Crystal record: Zr4ZnGeC2 (P-6m2)

The starting structure is that of Ti2AlC (P6_3/mmc), with Ti replaced by Zr and Al replaced by equal parts of Zn and Ge in one ordered arrangement.

How was it computed?
PBE: plane-wave DFT (VASP), gave the structure
SevenNet-0: machine-learned potential, relaxed for itself

Computing times, on virtual CPUs of a shared server
Method | k-points | One run
PBE (VASP) | 12×12×3 | 3.2 min on 1 CPU
SevenNet-0 | n/a | under 1 s on 1 CPU
One run is the wall time to compute the 8-atom cell from scratch, at fixed geometry with those k-points, plus any analysis of its bands, orbitals and charges, which differs between methods.

The density of states is a broadened average over interpolated bands, and can be 20% or more from the value at the Fermi level itself. The formation energy's elemental references include diamond-cubic C. The k-mesh alone can make changes of about 3% in the density of states, so its trend here is hardly resolved.

What does the calculation predict?
Method | Formation energy (eV/atom) | Volume per atom (Å³) | Bulk modulus (GPa) | Density of states at E_F (states/eV per atom)
PBE | −0.716 | 16.94 | n/a | 0.57
SevenNet-0 | −0.713 | 17.10 | 117 | n/a

It has no band gap in PBE, and the states at the Fermi level are mainly Zr d.

What is known of its stability?
At 0 K, SevenNet-0 finds it unstable, with imaginary vibration in a supercell of 32 atoms (down to 51i cm⁻¹).

Where are the atoms?
The crystal is hexagonal (P-6m2). Its primitive cell in JSON:
{"lattice_angstrom": [[1.6658, 2.8852, 0.0], [1.6658, -2.8852, 0.0], [0.0, 0.0, -14.0953]], "species": ["C", "C", "Zn", "Ge", "Zr", "Zr", "Zr", "Zr"], "fractional": [[0.6667, 0.3333, 0.7461], [0.6667, 0.3333, 0.2539], [0.3333, 0.6667, 0.0], [0.0, 0.0, 0.5], [0.0, 0.0, 0.8356], [0.3333, 0.6667, 0.3445], [0.3333, 0.6667, 0.6555], [0.0, 0.0, 0.1644]]}